Relaxed structures: NiSe2

Sheets with different numbers of (0001) layers were taken from layered NiSe2, stacked as in the bulk. Each sheet stands free in vacuum, and its atoms and in-plane lattice relaxed.

NiSe2 (P-3m1), relaxed in r2SCAN+D3(BJ) (our DFT code):
{"group": "P-3m1", "cell": {"a": 3.541, "c": 4.954}, "sites": [["Ni", "1a", 0, 0, 0], ["Se", "2d", "1/3", "2/3", 0.2461]]}

NiSe2 (P-3m1), relaxed in optB86b-vdW (VASP):
{"group": "P-3m1", "cell": {"a": 3.578, "c": 4.839}, "sites": [["Ni", "1a", 0, 0, 0], ["Se", "2d", "1/3", "2/3", 0.2532]]}

NiSe2 (P-3m1), relaxed in LDA (CP2K):
{"group": "P-3m1", "cell": {"a": 3.528, "c": 4.662}, "sites": [["Ni", "1a", 0, 0, 0], ["Se", "2d", "1/3", "2/3", 0.2566]]}

A sheet of NiSe2 (P-3m1), 1 layer, relaxed in r2SCAN+D3(BJ) (our DFT code):
3
Lattice="3.4796 0 0 -1.7398 3.0134 0 0 0 15.4815" pbc="T T F"
Se 1.74 1.004 6.484
Ni 0 0 7.741
Se 0 2.009 8.998

A sheet of NiSe2 (P-3m1), 1 layer, relaxed in rVV10 (our DFT code):
3
Lattice="3.5515 0 0 -1.7757 3.0757 0 0 0 15.4815" pbc="T T F"
Se 1.776 1.025 6.464
Ni 0 0 7.741
Se 0 2.05 9.017

A sheet of NiSe2 (P-3m1), 1 layer, relaxed in optB86b-vdW (VASP):
3
Lattice="3.5002 0 0 -1.7501 3.0312 0 0 0 15.4815" pbc="T T F"
Se 1.75 1.01 6.482
Ni 0 0 7.741
Se 0 2.021 9

A sheet of NiSe2 (P-3m1), 1 layer, relaxed in LDA (CP2K):
3
Lattice="3.4568 0 0 -1.7284 2.9937 0 0 0 15.4815" pbc="T T F"
Se 1.728 0.998 6.515
Ni 0 0 7.741
Se 0 1.996 8.966

A sheet of NiSe2 (P-3m1), 2 layers, relaxed in r2SCAN+D3(BJ) (our DFT code):
6
Lattice="3.5119 0 0 -1.7559 3.0414 0 0 0 20.4867" pbc="T T F"
Se 1.756 1.014 6.503
Ni 0 0 7.757
Se 0 2.028 8.976
Se 1.756 1.014 11.51
Ni 0 0 12.729
Se 0 2.028 13.984

A sheet of NiSe2 (P-3m1), 2 layers, relaxed in rVV10 (our DFT code):
6
Lattice="3.5905 0 0 -1.7952 3.1094 0 0 0 20.4867" pbc="T T F"
Se 1.795 1.036 6.453
Ni 0 0 7.728
Se 0 2.073 8.967
Se 1.795 1.036 11.519
Ni 0 0 12.759
Se 0 2.073 14.033

A sheet of NiSe2 (P-3m1), 2 layers, relaxed in optB86b-vdW (VASP):
6
Lattice="3.5379 0 0 -1.769 3.0639 0 0 0 20.4867" pbc="T T F"
Se 1.769 1.021 6.547
Ni 0 0 7.807
Se 0 2.043 9.032
Se 1.769 1.021 11.455
Ni 0 0 12.68
Se 0 2.043 13.94

A sheet of NiSe2 (P-3m1), 2 layers, relaxed in LDA (CP2K):
6
Lattice="3.4938 0 0 -1.7469 3.0257 0 0 0 20.4867" pbc="T T F"
Se 1.747 1.009 6.681
Ni 0 0 7.908
Se 0 2.017 9.096
Se 1.747 1.009 11.391
Ni 0 0 12.579
Se 0 2.017 13.806

A sheet of NiSe2 (P-3m1), 3 layers, relaxed in r2SCAN+D3(BJ) (our DFT code):
9
Lattice="3.5202 0 0 -1.7601 3.0486 0 0 0 25.4919" pbc="T T F"
Se 1.76 1.016 6.522
Ni 0 0 7.773
Se 0 2.032 8.988
Se 1.76 1.016 11.513
Ni 0 0 12.746
Se 0 2.032 13.978
Se 1.76 1.016 16.504
Ni 0 0 17.719
Se 0 2.032 18.97

A sheet of NiSe2 (P-3m1), 3 layers, relaxed in rVV10 (our DFT code):
9
Lattice="3.6011 0 0 -1.8005 3.1186 0 0 0 25.4919" pbc="T T F"
Se 1.801 1.04 6.447
Ni 0 0 7.717
Se 0 2.079 8.952
Se 1.801 1.04 11.488
Ni 0 0 12.746
Se 0 2.079 14.004
Se 1.801 1.04 16.54
Ni 0 0 17.775
Se 0 2.079 19.044

A sheet of NiSe2 (P-3m1), 3 layers, relaxed in optB86b-vdW (VASP):
9
Lattice="3.549 0 0 -1.7745 3.0735 0 0 0 25.4919" pbc="T T F"
Se 1.774 1.024 6.622
Ni 0 0 7.874
Se 0 2.049 9.094
Se 1.774 1.024 11.501
Ni 0 0 12.746
Se 0 2.049 13.991
Se 1.774 1.024 16.398
Ni 0 0 17.618
Se 0 2.049 18.87

A sheet of NiSe2 (P-3m1), 3 layers, relaxed in LDA (CP2K):
9
Lattice="3.5027 0 0 -1.7514 3.0334 0 0 0 25.4919" pbc="T T F"
Se 1.751 1.011 6.839
Ni 0 0 8.059
Se 0 2.022 9.245
Se 1.751 1.011 11.534
Ni 0 0 12.746
Se 0 2.022 13.958
Se 1.751 1.011 16.247
Ni 0 0 17.433
Se 0 2.022 18.653

A sheet of NiSe2 (P-3m1), 5 layers, relaxed in r2SCAN+D3(BJ) (our DFT code):
15
Lattice="3.5289 0 0 -1.7644 3.0561 0 0 0 35.5023" pbc="T T F"
Se 1.764 1.019 6.556
Ni 0 0 7.8
Se 0 2.037 9.013
Se 1.764 1.019 11.545
Ni 0 0 12.767
Se 0 2.037 13.995
Se 1.764 1.019 16.528
Ni 0 0 17.751
Se 0 2.037 18.974
Se 1.764 1.019 21.507
Ni 0 0 22.736
Se 0 2.037 23.957
Se 1.764 1.019 26.489
Ni 0 0 27.703
Se 0 2.037 28.947

A sheet of NiSe2 (P-3m1), 5 layers, relaxed in rVV10 (our DFT code):
15
Lattice="3.6126 0 0 -1.8063 3.1286 0 0 0 35.5023" pbc="T T F"
Se 1.806 1.043 6.439
Ni 0 0 7.7
Se 0 2.086 8.931
Se 1.806 1.043 11.475
Ni 0 0 12.72
Se 0 2.086 13.972
Se 1.806 1.043 16.504
Ni 0 0 17.751
Se 0 2.086 18.998
Se 1.806 1.043 21.531
Ni 0 0 22.782
Se 0 2.086 24.028
Se 1.806 1.043 26.571
Ni 0 0 27.803
Se 0 2.086 29.063

A sheet of NiSe2 (P-3m1), 5 layers, relaxed in optB86b-vdW (VASP):
15
Lattice="3.5627 0 0 -1.7814 3.0854 0 0 0 35.5023" pbc="T T F"
Se 1.781 1.028 6.801
Ni 0 0 8.043
Se 0 2.057 9.257
Se 1.781 1.028 11.662
Ni 0 0 12.894
Se 0 2.057 14.132
Se 1.781 1.028 16.516
Ni 0 0 17.751
Se 0 2.057 18.987
Se 1.781 1.028 21.37
Ni 0 0 22.608
Se 0 2.057 23.841
Se 1.781 1.028 26.245
Ni 0 0 27.459
Se 0 2.057 28.701

A sheet of NiSe2 (P-3m1), 5 layers, relaxed in LDA (CP2K):
15
Lattice="3.5145 0 0 -1.7573 3.0437 0 0 0 35.5023" pbc="T T F"
Se 1.757 1.015 7.199
Ni 0 0 8.41
Se 0 2.029 9.591
Se 1.757 1.015 11.876
Ni 0 0 13.077
Se 0 2.029 14.284
Se 1.757 1.015 16.546
Ni 0 0 17.751
Se 0 2.029 18.956
Se 1.757 1.015 21.218
Ni 0 0 22.425
Se 0 2.029 23.626
Se 1.757 1.015 25.912
Ni 0 0 27.093
Se 0 2.029 28.303
